Relaxed structures: CuGa2

In CuGa2, one Cu atom in 8 was replaced by Li or Fe. All runs used one cell of 24 atoms, in which the atoms and the lattice relaxed.

CuGa2 (P4/mmm), relaxed in LDA (GPAW):
{"group": "P4/mmm", "cell": {"a": 2.779, "c": 5.702}, "sites": [["Cu", "1a", 0, 0, 0], ["Ga", "2h", 0.5, 0.5, 0.2837]]}

Li substituting for Cu in CuGa2 (P4/mmm), 1 in 8, relaxed in LDA (GPAW):
{"group": "I4/mmm", "cell": {"a": 7.84, "c": 11.496}, "sites": [["Cu", "2b", 0, 0, 0.5], ["Cu", "4c", 0, 0.5, 0], ["Cu", "8h", 0.2465, 0.2465, 0], ["Ga", "16n", 0, 0.2494, 0.1445], ["Ga", "16n", 0, 0.2504, 0.3598], ["Li", "2a", 0, 0, 0]]}

Fe substituting for Cu in CuGa2 (P4/mmm), 1 in 8, relaxed in LDA (GPAW):
{"group": "I4/mmm", "cell": {"a": 7.826, "c": 11.39}, "sites": [["Cu", "2b", 0, 0, 0.5], ["Cu", "4c", 0, 0.5, 0], ["Cu", "8h", 0.2481, 0.2481, 0.5], ["Fe", "2a", 0, 0, 0], ["Ga", "16n", 0, 0.2428, 0.138], ["Ga", "16n", 0, 0.2517, 0.355]]}
